Relaxed structures: SiC5

In SiC5, every Si atom was replaced by Ge, Sn or Pb. Each began in the structure of SiC5, and the atoms and the lattice relaxed within its symmetry.

SiC5 (P3m1), relaxed in optB88-vdW (VASP):
{"group": "P3m1", "cell": {"a": 2.738, "c": 6.772}, "sites": [["C", "1a", 0, 0, 0.7221], ["C", "1b", "1/3", "2/3", 0.4197], ["C", "1b", "1/3", "2/3", 0.6463], ["C", "1c", "2/3", "1/3", 0.1157], ["C", "1c", "2/3", "1/3", 0.343], ["Si", "1a", 0, 0, 0.0032]]}

GeC5 (P3m1), relaxed in r2SCAN (VASP):
{"group": "P3m1", "cell": {"a": 2.78, "c": 6.891}, "sites": [["C", "1a", 0, 0, 0.715], ["C", "1b", "1/3", "2/3", 0.4205], ["C", "1b", "1/3", "2/3", 0.6418], ["C", "1c", "2/3", "1/3", 0.1259], ["C", "1c", "2/3", "1/3", 0.3445], ["Ge", "1a", 0, 0, 0.0022]]}

GeC5 (P3m1), relaxed in optB88-vdW (VASP):
{"group": "P3m1", "cell": {"a": 2.805, "c": 6.959}, "sites": [["C", "1a", 0, 0, 0.7127], ["C", "1b", "1/3", "2/3", 0.421], ["C", "1b", "1/3", "2/3", 0.6404], ["C", "1c", "2/3", "1/3", 0.129], ["C", "1c", "2/3", "1/3", 0.3451], ["Ge", "1a", 0, 0, 0.0018]]}

SnC5 (P3m1), unstable to distortion according to a learned potential, relaxed in r2SCAN (VASP):
{"group": "P3m1", "cell": {"a": 2.67, "c": 8.431}, "sites": [["C", "1a", 0, 0, 0.6746], ["C", "1b", "1/3", "2/3", 0.4347], ["C", "1b", "1/3", "2/3", 0.6192], ["C", "1c", "2/3", "1/3", 0.1975], ["C", "1c", "2/3", "1/3", 0.3715], ["Sn", "1a", 0, 0, 0.9524]]}

SnC5 (P3m1), unstable to distortion according to a learned potential, relaxed in PBEsol (Quantum ESPRESSO):
{"group": "P3m1", "cell": {"a": 2.659, "c": 8.411}, "sites": [["C", "1a", 0, 0, 0.6741], ["C", "1b", "1/3", "2/3", 0.4346], ["C", "1b", "1/3", "2/3", 0.6199], ["C", "1c", "2/3", "1/3", 0.197], ["C", "1c", "2/3", "1/3", 0.3721], ["Sn", "1a", 0, 0, 0.9524]]}

SnC5 (P3m1), unstable to distortion according to a learned potential, relaxed in optB88-vdW (VASP):
{"group": "P3m1", "cell": {"a": 2.686, "c": 8.503}, "sites": [["C", "1a", 0, 0, 0.6732], ["C", "1b", "1/3", "2/3", 0.4351], ["C", "1b", "1/3", "2/3", 0.6186], ["C", "1c", "2/3", "1/3", 0.1991], ["C", "1c", "2/3", "1/3", 0.372], ["Sn", "1a", 0, 0, 0.9521]]}

PbC5 (P3m1), unstable to distortion according to a learned potential, relaxed in PBEsol (Quantum ESPRESSO):
{"group": "P3m1", "cell": {"a": 2.7, "c": 9.035}, "sites": [["C", "1a", 0, 0, 0.6609], ["C", "1b", "1/3", "2/3", 0.4399], ["C", "1b", "1/3", "2/3", 0.6129], ["C", "1c", "2/3", "1/3", 0.2195], ["C", "1c", "2/3", "1/3", 0.3812], ["Pb", "1a", 0, 0, 0.9356]]}

PbC5 (P3m1), unstable to distortion according to a learned potential, relaxed in optB88-vdW (VASP):
{"group": "P3m1", "cell": {"a": 2.724, "c": 9.167}, "sites": [["C", "1a", 0, 0, 0.6597], ["C", "1b", "1/3", "2/3", 0.4408], ["C", "1b", "1/3", "2/3", 0.6114], ["C", "1c", "2/3", "1/3", 0.2225], ["C", "1c", "2/3", "1/3", 0.3816], ["Pb", "1a", 0, 0, 0.9341]]}

GeC5 (P3m1), held on the lattice of SiC5, relaxed in r2SCAN (VASP):
{"group": "P3m1", "cell": {"a": 2.726, "c": 6.744}, "sites": [["C", "1a", 0, 0, 0.7147], ["C", "1b", "1/3", "2/3", 0.4203], ["C", "1b", "1/3", "2/3", 0.6429], ["C", "1c", "2/3", "1/3", 0.1263], ["C", "1c", "2/3", "1/3", 0.3456], ["Ge", "1a", 0, 0, 0.0002]]}

GeC5 (P3m1), held on the lattice of SiC5, relaxed in PBEsol (Quantum ESPRESSO):
{"group": "P3m1", "cell": {"a": 2.715, "c": 6.752}, "sites": [["C", "1a", 0, 0, 0.7135], ["C", "1b", "1/3", "2/3", 0.4203], ["C", "1b", "1/3", "2/3", 0.643], ["C", "1c", "2/3", "1/3", 0.128], ["C", "1c", "2/3", "1/3", 0.3465], ["Ge", "1a", 0, 0, 0.9988]]}

GeC5 (P3m1), held on the lattice of SiC5, relaxed in optB88-vdW (VASP):
{"group": "P3m1", "cell": {"a": 2.738, "c": 6.772}, "sites": [["C", "1a", 0, 0, 0.7122], ["C", "1b", "1/3", "2/3", 0.4207], ["C", "1b", "1/3", "2/3", 0.6418], ["C", "1c", "2/3", "1/3", 0.1295], ["C", "1c", "2/3", "1/3", 0.3466], ["Ge", "1a", 0, 0, 0.9992]]}
